Relaxed structures: Sc4Ga2O

The outermost plane of Sc on both faces of a (100) film of Sc4Ga2O was replaced by Al, Y or Lu. The film has 28 atoms in its cell. They relaxed, at the in-plane lattice that an earlier step gave it.

A (100) film of Sc4Ga2O, about 8 Å thick (on the ordered crystal's own axes), relaxed in PBEsol:
28
Lattice="14.4459 0 0 0 4.176 0 0 0 19.2642" pbc="T T F"
Sc 0 0 6.366
O 7.223 2.088 6.427
Sc 7.223 0 6.462
Ga 2.012 2.088 6.681
Ga 12.434 2.088 6.681
Sc 4.738 2.088 6.896
Sc 9.708 2.088 6.896
O 0 0 8.539
Sc 0 2.088 8.48
Sc 2.383 0 8.581
Ga 5.291 0 8.604
Ga 9.155 0 8.604
Sc 12.063 0 8.581
Sc 7.223 2.088 8.638
Sc 0 0 10.627
Ga 1.932 2.088 10.661
Sc 4.84 2.088 10.683
O 7.223 2.088 10.725
Sc 9.606 2.088 10.683
Ga 12.514 2.088 10.661
Sc 7.223 0 10.785
Sc 2.485 0 12.368
Sc 11.961 0 12.368
Ga 5.211 0 12.583
Ga 9.235 0 12.583
O 0 0 12.837
Sc 0 2.088 12.802
Sc 7.223 2.088 12.898

A (100) film of Sc4Ga2O, about 8 Å thick (on the ordered crystal's own axes), relaxed in r2SCAN:
28
Lattice="14.4459 0 0 0 4.176 0 0 0 19.2642" pbc="T T F"
Sc 7.223 0 6.343
O 7.223 2.088 6.344
Sc 0 0 6.364
Ga 1.991 2.088 6.688
Ga 12.455 2.088 6.688
Sc 4.702 2.088 6.799
Sc 9.744 2.088 6.799
Ga 5.282 0 8.518
Ga 9.163 0 8.518
Sc 0 2.088 8.524
O 0 0 8.607
Sc 2.382 0 8.608
Sc 12.064 0 8.608
Sc 7.223 2.088 8.558
Sc 0 0 10.706
Sc 7.223 0 10.74
Ga 1.941 2.088 10.746
Sc 4.841 2.088 10.656
O 7.223 2.088 10.657
Sc 9.605 2.088 10.656
Ga 12.505 2.088 10.746
Sc 2.521 0 12.465
Sc 11.925 0 12.465
Ga 5.232 0 12.576
Ga 9.214 0 12.576
O 0 0 12.92
Sc 0 2.088 12.921
Sc 7.223 2.088 12.9

A (100) film of Sc4Ga2O, about 8 Å thick (on the ordered crystal's own axes), with Al for the outermost Sc, relaxed in PBEsol:
28
Lattice="14.4459 0 0 0 4.176 0 0 0 19.524" pbc="T T F"
Al 0 0 6.587
Ga 2.084 2.088 6.704
Ga 12.362 2.088 6.704
Al 7.223 0 6.8
O 7.223 2.088 6.814
Sc 5.004 2.088 6.956
Sc 9.442 2.088 6.956
Sc 0 2.088 8.428
O 0 0 8.572
Sc 2.372 0 8.593
Sc 12.074 0 8.593
Ga 5.251 0 8.831
Ga 9.195 0 8.831
Sc 7.223 2.088 8.92
Sc 0 0 10.604
Ga 1.972 2.088 10.693
Ga 12.474 2.088 10.693
Sc 4.851 2.088 10.931
Sc 9.595 2.088 10.931
O 7.223 2.088 10.952
Sc 7.223 0 11.096
Sc 2.219 0 12.568
Sc 12.227 0 12.568
O 0 0 12.71
Al 0 2.088 12.724
Ga 5.139 0 12.82
Ga 9.307 0 12.82
Al 7.223 2.088 12.937

A (100) film of Sc4Ga2O, about 8 Å thick (on the ordered crystal's own axes), with Al for the outermost Sc, relaxed in r2SCAN:
28
Lattice="14.4459 0 0 0 4.176 0 0 0 19.524" pbc="T T F"
Al 0 0 6.607
Al 7.223 0 6.72
Ga 2.06 2.088 6.682
Ga 12.386 2.088 6.682
O 7.223 2.088 6.771
Sc 4.992 2.088 6.869
Sc 9.454 2.088 6.869
Sc 0 2.088 8.448
O 0 0 8.607
Sc 2.373 0 8.588
Sc 12.073 0 8.588
Ga 5.247 0 8.764
Ga 9.199 0 8.764
Sc 7.223 2.088 8.868
Sc 0 0 10.656
Ga 1.976 2.088 10.76
Ga 12.47 2.088 10.76
Sc 4.85 2.088 10.936
O 7.223 2.088 10.917
Sc 9.596 2.088 10.936
Sc 7.223 0 11.076
Sc 2.231 0 12.655
Sc 12.215 0 12.655
O 0 0 12.753
Ga 5.163 0 12.842
Ga 9.283 0 12.842
Al 0 2.088 12.804
Al 7.223 2.088 12.917

A (100) film of Sc4Ga2O, about 8 Å thick (on the ordered crystal's own axes), with Y for the outermost Sc, relaxed in PBEsol:
28
Lattice="14.4459 0 0 0 4.176 0 0 0 19.524" pbc="T T F"
Y 0 0 6.208
Y 7.223 0 6.174
O 7.223 2.088 6.659
Ga 2.02 2.088 6.759
Ga 12.426 2.088 6.759
Sc 4.663 2.088 7.117
Sc 9.783 2.088 7.117
O 0 0 8.626
Sc 0 2.088 8.577
Sc 2.349 0 8.69
Sc 12.097 0 8.69
Ga 5.281 0 8.815
Ga 9.165 0 8.815
Sc 7.223 2.088 8.766
Ga 1.942 2.088 10.709
Ga 12.504 2.088 10.709
Sc 0 0 10.757
Sc 4.874 2.088 10.834
Sc 9.572 2.088 10.834
Sc 7.223 0 10.947
O 7.223 2.088 10.898
Sc 2.56 0 12.407
Sc 11.886 0 12.407
Ga 5.203 0 12.765
Ga 9.243 0 12.765
O 0 0 12.865
Y 0 2.088 13.35
Y 7.223 2.088 13.316

A (100) film of Sc4Ga2O, about 8 Å thick (on the ordered crystal's own axes), with Y for the outermost Sc, relaxed in r2SCAN:
28
Lattice="14.4459 0 0 0 4.176 0 0 0 19.524" pbc="T T F"
Y 7.223 0 6.008
Y 0 0 6.24
O 7.223 2.088 6.529
Ga 1.999 2.088 6.806
Ga 12.447 2.088 6.806
Sc 4.645 2.088 6.977
Sc 9.801 2.088 6.977
Sc 7.223 2.088 8.643
O 0 0 8.731
Ga 5.274 0 8.695
Ga 9.172 0 8.695
Sc 0 2.088 8.67
Sc 2.36 0 8.76
Sc 12.086 0 8.76
Ga 1.949 2.088 10.829
Sc 4.863 2.088 10.764
O 7.223 2.088 10.793
Sc 9.583 2.088 10.764
Ga 12.497 2.088 10.829
Sc 0 0 10.88
Sc 7.223 0 10.854
Sc 2.578 0 12.547
Sc 11.868 0 12.547
Ga 5.224 0 12.718
Ga 9.222 0 12.718
O 0 0 12.995
Y 7.223 2.088 13.284
Y 0 2.088 13.515

A (100) film of Sc4Ga2O, about 8 Å thick (on the ordered crystal's own axes), with Lu for the outermost Sc, relaxed in PBEsol:
28
Lattice="14.4459 0 0 0 4.176 0 0 0 19.524" pbc="T T F"
Lu 7.223 0 6.226
Lu 0 0 6.358
O 7.223 2.088 6.601
Ga 2.008 2.088 6.808
Ga 12.438 2.088 6.808
Sc 4.68 2.088 7.049
Sc 9.766 2.088 7.049
Sc 0 2.088 8.634
O 0 0 8.677
Sc 2.362 0 8.725
Sc 12.084 0 8.725
Sc 7.223 2.088 8.727
Ga 5.284 0 8.757
Ga 9.162 0 8.757
Sc 0 0 10.797
Ga 1.939 2.088 10.767
Sc 4.861 2.088 10.799
O 7.223 2.088 10.846
Sc 9.585 2.088 10.799
Ga 12.507 2.088 10.767
Sc 7.223 0 10.89
Sc 2.543 0 12.475
Sc 11.903 0 12.475
Ga 5.215 0 12.716
Ga 9.231 0 12.716
O 0 0 12.923
Lu 7.223 2.088 13.166
Lu 0 2.088 13.298

A (100) film of Sc4Ga2O, about 8 Å thick (on the ordered crystal's own axes), with Lu for the outermost Sc, relaxed in r2SCAN:
28
Lattice="14.4459 0 0 0 4.176 0 0 0 19.524" pbc="T T F"
Lu 7.223 0 6.093
Lu 0 0 6.39
O 7.223 2.088 6.487
Ga 1.988 2.088 6.84
Ga 12.458 2.088 6.84
Sc 4.656 2.088 6.922
Sc 9.79 2.088 6.922
Sc 7.223 2.088 8.619
Ga 5.276 0 8.651
Ga 9.17 0 8.651
Sc 0 2.088 8.713
O 0 0 8.766
Sc 2.37 0 8.782
Sc 12.076 0 8.782
Sc 4.853 2.088 10.742
Sc 9.593 2.088 10.742
Sc 7.223 0 10.811
O 7.223 2.088 10.758
Sc 0 0 10.905
Ga 1.947 2.088 10.873
Ga 12.499 2.088 10.873
Sc 2.567 0 12.602
Sc 11.879 0 12.602
Ga 5.235 0 12.684
Ga 9.211 0 12.684
O 0 0 13.037
Lu 7.223 2.088 13.134
Lu 0 2.088 13.431
